Relaxed structures: Zr5Ti5Ge6

One point defect at a time was put into Zr5Ti5Ge6: Ti vacancy (5-fold site); Ge-on-Ti antisite (8-fold site); Zr vacancy (next to 5 Ge, 5 Ti and 5 Zr). The perfect cell has 32 atoms. Its lattice was held, and the atoms relaxed.

Zr5Ti5Ge6 (Amm2), relaxed in r2SCAN:
{"group": "Amm2", "cell": {"a": 5.365, "b": 13.453, "c": 7.89}, "sites": [["Ge", "2a", 0, 0, 0.35], ["Ge", "2b", 0.5, 0, 0.1458], ["Ge", "4d", 0, 0.1988, 0.9436], ["Ge", "4e", 0.5, 0.1936, 0.5453], ["Ti", "2b", 0.5, 0, 0.4825], ["Ti", "8f", 0.2504, 0.1673, 0.245], ["Zr", "2a", 0, 0, 0.0014], ["Zr", "4d", 0, 0.1233, 0.6211], ["Zr", "4e", 0.5, 0.1248, 0.8704]]}

Zr5Ti5Ge6 (Amm2), relaxed in PBEsol:
{"group": "Amm2", "cell": {"a": 5.307, "b": 13.346, "c": 7.829}, "sites": [["Ge", "2a", 0, 0, 0.349], ["Ge", "2b", 0.5, 0, 0.1469], ["Ge", "4d", 0, 0.1994, 0.9442], ["Ge", "4e", 0.5, 0.1941, 0.5447], ["Ti", "2b", 0.5, 0, 0.4842], ["Ti", "8f", 0.2504, 0.1674, 0.2448], ["Zr", "2a", 0, 0, 0], ["Zr", "4d", 0, 0.1225, 0.622], ["Zr", "4e", 0.5, 0.124, 0.8697]]}

A neutral Ti vacancy (5-fold site) in Zr5Ti5Ge6 (Amm2), 32-atom cell, relaxed in r2SCAN:
{"group": "Imm2", "cell": {"a": 10.729, "b": 13.453, "c": 7.89}, "sites": [["Ge", "2a", 0, 0, 0.3982], ["Ge", "2b", 0, 0.5, 0.8976], ["Ge", "4c", 0.2443, 0.5, 0.0989], ["Ge", "4d", 0, 0.1901, 0.7922], ["Ge", "4d", 0, 0.3054, 0.2957], ["Ge", "8e", 0.2489, 0.1987, 0.1938], ["Ti", "2b", 0, 0.5, 0.2341], ["Ti", "8e", 0.1239, 0.3313, 0.9933], ["Ti", "8e", 0.126, 0.1662, 0.4954], ["Zr", "4c", 0.249, 0, 0.2504], ["Zr", "4d", 0, 0.1233, 0.1203], ["Zr", "4d", 0, 0.3763, 0.6206], ["Zr", "8e", 0.2487, 0.3782, 0.3727]]}

A neutral Ti vacancy (5-fold site) in Zr5Ti5Ge6 (Amm2), 32-atom cell, relaxed in PBEsol:
{"group": "Imm2", "cell": {"a": 10.613, "b": 13.346, "c": 7.829}, "sites": [["Ge", "2a", 0, 0, 0.401], ["Ge", "2b", 0, 0.5, 0.899], ["Ge", "4c", 0.2454, 0.5, 0.0979], ["Ge", "4d", 0, 0.19, 0.7914], ["Ge", "4d", 0, 0.305, 0.2951], ["Ge", "8e", 0.2492, 0.1993, 0.1943], ["Ti", "2b", 0, 0.5, 0.2361], ["Ti", "8e", 0.1239, 0.331, 0.9931], ["Ti", "8e", 0.1262, 0.1667, 0.4948], ["Zr", "4c", 0.2492, 0, 0.2494], ["Zr", "4d", 0, 0.1225, 0.12], ["Zr", "4d", 0, 0.3767, 0.6202], ["Zr", "8e", 0.2484, 0.3788, 0.3734]]}

A neutral Ge-on-Ti antisite (8-fold site) in Zr5Ti5Ge6 (Amm2), 32-atom cell, relaxed in r2SCAN:
32
Lattice="0 0 -7.8895 -5.3646 6.7263 -3.9448 5.3646 6.7263 -3.9448" pbc="T T T"
Zr 0.003 11.787 -12.813
Ge 0.006 9.402 -11.401
Zr -2.685 5.049 -10.794
Zr 2.679 5.046 -10.818
Zr -2.685 8.406 -10.834
Zr 2.688 8.386 -10.8
Ge -0.049 13.379 -10.661
Ti -1.332 11.201 -9.807
Ti 1.341 11.221 -9.826
Zr -0.006 8.374 -8.855
Zr 0.001 5.069 -8.838
Ge -2.638 9.343 -8.326
Ge -2.689 4.099 -8.249
Ge 2.729 4.204 -8.181
Ge 2.68 9.335 -8.237
Zr -0.002 13.446 -7.891
Ti -2.658 6.697 -7.787
Ti 2.699 6.758 -7.738
Ge -0.057 2.694 -7.356
Ge 0.005 10.767 -7.447
Ge 0.022 6.733 -6.71
Ti -1.356 4.482 -5.895
Ti 1.344 4.453 -5.87
Ti -1.467 8.979 -5.89
Ti 1.345 8.983 -5.879
Ge -2.639 6.651 -5.098
Ge 2.668 6.731 -5.09
Zr 0.006 1.646 -4.885
Zr -0.01 6.744 -3.966
Ge -0.058 4.102 -3.565
Ti -1.223 2.247 -1.925
Ge 1.339 2.278 -1.89

A neutral Ge-on-Ti antisite (8-fold site) in Zr5Ti5Ge6 (Amm2), 32-atom cell, relaxed in PBEsol:
32
Lattice="0 0 -7.8286 -5.3067 6.673 -3.9143 5.3067 6.673 -3.9143" pbc="T T T"
Zr -0.002 13.339 -15.649
Zr 0.003 11.705 -12.719
Zr -0.01 6.691 -11.751
Ge 0.005 9.337 -11.316
Zr -2.655 5.018 -10.706
Zr 2.652 5.02 -10.727
Zr -2.655 8.327 -10.738
Zr 2.658 8.312 -10.712
Ge -0.046 13.277 -10.571
Ti -1.318 11.111 -9.729
Ti 1.326 11.131 -9.749
Zr 0 5.042 -8.777
Zr -0.006 8.298 -8.791
Ge -2.659 4.059 -8.183
Ge -2.613 9.276 -8.249
Ge 2.651 9.27 -8.17
Ge 2.699 4.157 -8.115
Ti -2.632 6.644 -7.739
Ti 2.67 6.703 -7.693
Ge 0.006 10.674 -7.393
Ge -0.054 2.68 -7.311
Ge 0.019 6.679 -6.649
Ti -1.341 4.445 -5.848
Ti 1.329 4.418 -5.824
Ti -1.436 8.91 -5.84
Ti 1.329 8.911 -5.833
Ge -2.612 6.604 -5.066
Ge 2.64 6.678 -5.06
Zr 0.002 1.62 -4.86
Ge -0.054 4.058 -3.54
Ti -1.223 2.23 -1.912
Ge 1.326 2.258 -1.881

A neutral Zr vacancy (next to 5 Ge, 5 Ti and 5 Zr) in Zr5Ti5Ge6 (Amm2), 32-atom cell, relaxed in r2SCAN:
31
Lattice="0 0 -7.8895 -5.3646 6.7263 -3.9448 5.3646 6.7263 -3.9448" pbc="T T T"
Zr -0.018 11.798 -12.789
Zr -0.003 6.736 -11.808
Ge 0.017 9.411 -11.391
Zr 2.682 5.014 -10.821
Zr -2.682 5.108 -10.767
Zr 2.682 8.374 -10.792
Ti -1.33 11.182 -9.848
Ti 1.353 11.227 -9.802
Zr -0.014 8.36 -8.869
Zr 0.018 5.072 -8.844
Ge 2.682 4.128 -8.251
Ge -2.682 9.294 -8.338
Ge -2.682 4.085 -8.218
Ge 2.682 9.353 -8.234
Zr 0.003 0.009 -7.864
Ti -2.682 6.701 -7.781
Ti 2.682 6.726 -7.778
Ge -0.017 2.685 -7.447
Ge 0.019 10.779 -7.444
Ge 0.012 6.729 -6.7
Ge 5.353 6.729 -6.7
Ti -1.353 4.501 -5.858
Ti 1.33 4.456 -5.903
Ti -1.337 8.988 -5.882
Ti 1.346 8.976 -5.874
Ge 2.682 6.708 -5.099
Ge -2.682 6.792 -5.064
Zr 0.014 1.634 -4.925
Ge -0.019 4.053 -3.5
Ti -1.346 2.25 -1.929
Ti 1.337 2.262 -1.937

A neutral Zr vacancy (next to 5 Ge, 5 Ti and 5 Zr) in Zr5Ti5Ge6 (Amm2), 32-atom cell, relaxed in PBEsol:
31
Lattice="0 0 -7.8286 -5.3067 6.673 -3.9143 5.3067 6.673 -3.9143" pbc="T T T"
Zr -0.019 11.712 -12.695
Zr 0 6.682 -11.708
Ge 0.001 9.344 -11.308
Zr 2.653 4.983 -10.728
Zr -2.653 5.077 -10.679
Zr 2.653 8.299 -10.702
Ti -1.313 11.102 -9.763
Ti 1.338 11.136 -9.726
Zr 0.019 5.039 -8.78
Zr -0.01 8.286 -8.805
Ge -2.653 9.23 -8.28
Ge -2.653 4.045 -8.151
Ge 2.653 4.07 -8.175
Ge 2.653 9.282 -8.163
Zr 0 0.009 -7.794
Ti -2.653 6.648 -7.733
Ti 2.653 6.666 -7.726
Ge -0.001 2.671 -7.394
Ge 0.02 10.687 -7.392
Ge 0.009 6.676 -6.642
Ge 5.298 6.676 -6.642
Ti -1.323 8.917 -5.851
Ti 1.313 4.429 -5.849
Ti -1.338 4.463 -5.811
Ti 1.329 8.905 -5.824
Ge 2.653 6.657 -5.065
Ge -2.653 6.739 -5.032
Zr 0.01 1.613 -4.891
Ge -0.02 4.014 -3.477
Ti -1.329 2.232 -1.91
Ti 1.323 2.244 -1.937
